Relaxed structures: Ba2YNbO6

The Nb and Y atoms of Ba2YNbO6 were arranged in different patterns on the sites that they share. All patterns used one cell of 20 atoms with 4 of these sites, and the atoms and the lattice relaxed.

Ba2YNbO6 (P4/mmm), P4/mmm order with 67% unlike pairs, relaxed in PBE (Quantum ESPRESSO):
{"group": "P4/mmm", "cell": {"a": 6.024, "c": 4.28}, "sites": [["Ba", "2e", 0, 0.5, 0.5], ["Nb", "1a", 0, 0, 0], ["O", "1b", 0, 0, 0.5], ["O", "1d", 0.5, 0.5, 0.5], ["O", "4j", 0.2319, 0.2319, 0], ["Y", "1c", 0.5, 0.5, 0]]}

Ba2YNbO6 (P4/mmm), P4/mmm order with 33% unlike pairs, relaxed in PBE (Quantum ESPRESSO):
{"group": "P4/mmm", "cell": {"a": 4.278, "c": 8.529}, "sites": [["Ba", "2h", 0.5, 0.5, 0.2645], ["Nb", "1a", 0, 0, 0], ["O", "2e", 0, 0.5, 0.5], ["O", "2f", 0, 0.5, 0], ["O", "2g", 0, 0, 0.2255], ["Y", "1b", 0, 0, 0.5]]}
